Relaxed structures: Ni

Films of Ni with (110) faces were cut to different thicknesses. Each has the bulk's composition, and bare surfaces. The in-plane lattice was held at the bulk's, and all atoms relaxed.

The (110) surface of Ni (Fm-3m), 3.7 Å film, spin-polarized, relaxed in PBE (VASP):
3
Lattice="2.4865 0 0 0 3.5165 0 0 0 15.4865" pbc="T T F"
Ni 1.243 1.758 6.591
Ni 0 0 7.743
Ni 1.243 1.758 8.896

The (110) surface of Ni (Fm-3m), 6.2 Å film, spin-polarized, relaxed in PBE (VASP):
5
Lattice="2.4865 0 0 0 3.5165 0 0 0 17.973" pbc="T T F"
Ni 1.243 1.758 6.596
Ni 0 0 7.701
Ni 1.243 1.758 8.987
Ni 0 0 10.272
Ni 1.243 1.758 11.377

The (110) surface of Ni (Fm-3m), 8.7 Å film, spin-polarized, relaxed in PBE (VASP):
7
Lattice="2.4865 0 0 0 3.5165 0 0 0 20.4595" pbc="T T F"
Ni 1.243 1.758 6.592
Ni 0 0 7.705
Ni 1.243 1.758 8.995
Ni 0 0 10.23
Ni 1.243 1.758 11.465
Ni 0 0 12.754
Ni 1.243 1.758 13.868

The (110) surface of Ni (Fm-3m), 11.2 Å film, spin-polarized, relaxed in PBE (VASP):
9
Lattice="2.4865 0 0 0 3.5165 0 0 0 22.946" pbc="T T F"
Ni 1.243 1.758 6.594
Ni 0 0 7.709
Ni 1.243 1.758 8.986
Ni 0 0 10.234
Ni 1.243 1.758 11.473
Ni 0 0 12.713
Ni 1.243 1.758 13.96
Ni 0 0 15.237
Ni 1.243 1.758 16.352
